Relaxed structures: Sc7Hf2

One point defect at a time was put into Sc7Hf2: Sc vacancy (next to 6 Hf and 6 Sc); H interstitial. The perfect cell has 27 atoms. Its lattice was held, and the atoms relaxed.

Sc7Hf2 (P-31m), relaxed in r2SCAN+SOC:
{"group": "P-31m", "cell": {"a": 5.602, "c": 8.001}, "sites": [["Hf", "2c", "1/3", "2/3", 0], ["Sc", "1a", 0, 0, 0], ["Sc", "6k", 0, 0.3381, 0.3228]]}

A neutral Sc vacancy (next to 6 Hf and 6 Sc) in Sc7Hf2 (P-31m), 27-atom cell, relaxed in r2SCAN:
{"group": "R-3m", "cell": {"a": 9.699, "c": 24.042}, "sites": [["Hf", "18f", 0, 0.342, 0], ["Sc", "6c", 0, 0, 0.3316], ["Sc", "18h", 0.1078, 0.5539, 0.5597], ["Sc", "18h", 0.1079, 0.554, 0.8917], ["Sc", "18h", 0.109, 0.5545, 0.2255]]}

A neutral Sc vacancy (next to 6 Hf and 6 Sc) in Sc7Hf2 (P-31m), 27-atom cell, relaxed in PBEsol:
{"group": "R-3m", "cell": {"a": 9.527, "c": 23.553}, "sites": [["Hf", "18f", 0, 0.3412, 0], ["Sc", "6c", 0, 0, 0.3316], ["Sc", "18h", 0.1086, 0.5543, 0.5595], ["Sc", "18h", 0.1086, 0.5543, 0.891], ["Sc", "18h", 0.11, 0.555, 0.2252]]}

A neutral H interstitial in Sc7Hf2 (P-31m), 27-atom cell, relaxed in r2SCAN:
{"group": "R-3m", "cell": {"a": 9.699, "c": 24.042}, "sites": [["H", "3b", 0, 0, 0.5], ["Hf", "18f", 0, 0.3324, 0], ["Sc", "3a", 0, 0, 0], ["Sc", "6c", 0, 0, 0.3338], ["Sc", "18h", 0.1084, 0.5542, 0.559], ["Sc", "18h", 0.1096, 0.5548, 0.8929], ["Sc", "18h", 0.1108, 0.5554, 0.2253]]}

A neutral H interstitial in Sc7Hf2 (P-31m), 27-atom cell, relaxed in PBEsol:
{"group": "R-3m", "cell": {"a": 9.527, "c": 23.553}, "sites": [["H", "3a", 0, 0, 0], ["Hf", "18g", 0, 0.3325, 0.5], ["Sc", "3b", 0, 0, 0.5], ["Sc", "6c", 0, 0, 0.1663], ["Sc", "18h", 0.1087, 0.5543, 0.0585], ["Sc", "18h", 0.1094, 0.5547, 0.3924], ["Sc", "18h", 0.1104, 0.5552, 0.7247]]}

A neutral H interstitial in Sc7Hf2 (P-31m), 27-atom cell, relaxed in r2SCAN+SOC:
{"group": "R-3m", "cell": {"a": 9.703, "c": 24.003}, "sites": [["H", "3b", 0, 0, 0.5], ["Hf", "18f", 0, 0.3324, 0], ["Sc", "3a", 0, 0, 0], ["Sc", "6c", 0, 0, 0.3338], ["Sc", "18h", 0.1082, 0.5541, 0.559], ["Sc", "18h", 0.1094, 0.5547, 0.8928], ["Sc", "18h", 0.1107, 0.5553, 0.2253]]}
